Relaxed structures: HfSnO4

The amount of F in strained HfSnO4 was varied, by putting it in place of one O atom (next to 2 Hf and 1 Sn) in cells of 24, 12 and 6 atoms. In each cell the atoms and the lattice normal to the strained plane relaxed.

HfSnO4 (Cmmm), under +3% of biaxial strain in the (001) plane ({001} on the underlying tetragonal axes), relaxed in WC (SIESTA):
{"group": "Cmmm", "cell": {"a": 6.977, "b": 7.029, "c": 3.175}, "sites": [["Hf", "2c", 0, 0.5, 0.5], ["O", "4g", 0.1915, 0.5, 0], ["O", "4j", 0, 0.1967, 0.5], ["Sn", "2a", 0, 0, 0]]}

F substituting for O (next to 2 Hf and 1 Sn) in HfSnO4 (Cmmm), under +3% of biaxial strain in the (001) plane ({001} on the underlying tetragonal axes), 6.25% F, relaxed in PBEsol (Quantum ESPRESSO):
{"group": "Imm2", "cell": {"a": 7.029, "b": 12.764, "c": 6.977}, "sites": [["F", "2a", 0, 0, 0.6925], ["Hf", "4d", 0, 0.1329, 0.4911], ["Hf", "4d", 0, 0.3775, 0.4996], ["O", "2a", 0, 0, 0.3205], ["O", "2b", 0, 0.5, 0.3061], ["O", "2b", 0, 0.5, 0.6927], ["O", "4d", 0, 0.251, 0.3055], ["O", "4d", 0, 0.251, 0.6902], ["O", "8e", 0.195, 0.1243, 0.9992], ["O", "8e", 0.1981, 0.3755, 0.0008], ["Sn", "2a", 0, 0, 0.0254], ["Sn", "2b", 0, 0.5, 0.0001], ["Sn", "4d", 0, 0.2505, 0.9951]]}

F substituting for O (next to 2 Hf and 1 Sn) in HfSnO4 (Cmmm), under +3% of biaxial strain in the (001) plane ({001} on the underlying tetragonal axes), 6.25% F, relaxed in WC (SIESTA):
{"group": "Imm2", "cell": {"a": 7.029, "b": 12.88, "c": 6.977}, "sites": [["F", "2a", 0, 0, 0.691], ["Hf", "4d", 0, 0.1332, 0.491], ["Hf", "4d", 0, 0.3775, 0.4993], ["O", "2a", 0, 0, 0.3247], ["O", "2b", 0, 0.5, 0.3088], ["O", "2b", 0, 0.5, 0.6896], ["O", "4d", 0, 0.2512, 0.308], ["O", "4d", 0, 0.2513, 0.6873], ["O", "8e", 0.1971, 0.1246, 0.9989], ["O", "8e", 0.2001, 0.3756, 0.0009], ["Sn", "2a", 0, 0, 0.0256], ["Sn", "2b", 0, 0.5, 0.9999], ["Sn", "4d", 0, 0.2505, 0.9948]]}

F substituting for O (next to 2 Hf and 1 Sn) in HfSnO4 (Cmmm), under +3% of biaxial strain in the (001) plane ({001} on the underlying tetragonal axes), 12.5% F, relaxed in PBEsol (Quantum ESPRESSO):
12
Lattice="4.9521 0 3.2452 -0.0371 4.9519 3.2452 -4.9521 0 3.2452" pbc="T T T"
O -1.016 0.977 1.698
Sn 0.051 0.051 3.245
F -3.406 1.558 3.245
O 1.545 1.556 3.245
O -1.611 3.367 3.245
Sn -0.151 4.838 3.245
O -1.016 0.977 4.792
Hf 2.512 2.531 4.808
Hf -2.44 2.531 4.928
O 0.947 3.943 4.943
O -1.537 3.44 6.49
O 0.947 3.943 8.037

F substituting for O (next to 2 Hf and 1 Sn) in HfSnO4 (Cmmm), under +3% of biaxial strain in the (001) plane ({001} on the underlying tetragonal axes), 12.5% F, relaxed in WC (SIESTA):
12
Lattice="4.9521 0 3.2725 -0.0371 4.9519 3.2725 -4.9521 0 3.2725" pbc="T T T"
O -1.025 0.985 1.705
Sn 0.055 0.056 3.273
F -3.404 1.56 3.273
O 1.56 1.571 3.273
O -1.63 3.347 3.273
Sn -0.148 4.84 3.273
O -1.025 0.985 4.84
Hf 2.515 2.534 4.844
Hf -2.437 2.534 4.973
O 0.956 3.934 4.977
O -1.546 3.432 6.545
O 0.956 3.934 8.113

F substituting for O (next to 2 Hf and 1 Sn) in HfSnO4 (Cmmm), under +3% of biaxial strain in the (001) plane ({001} on the underlying tetragonal axes), 25% F, relaxed in PBEsol (Quantum ESPRESSO):
6
Lattice="0 0 3.3631 4.9521 0 0 -0.0371 4.9519 0" pbc="T T T"
F 1.625 1.637 0
O 3.378 3.403 0
Sn 4.865 4.902 0
O 3.826 0.944 1.682
Hf 2.594 2.614 1.682
O 0.915 3.833 1.682

F substituting for O (next to 2 Hf and 1 Sn) in HfSnO4 (Cmmm), under +3% of biaxial strain in the (001) plane ({001} on the underlying tetragonal axes), 25% F, relaxed in WC (SIESTA):
6
Lattice="0 0 3.3891 4.9521 0 0 -0.0371 4.9519 0" pbc="T T T"
F 1.627 1.639 0
O 3.366 3.392 0
Sn 4.879 4.916 0
O 3.809 0.946 1.695
Hf 2.603 2.623 1.695
O 0.918 3.816 1.695
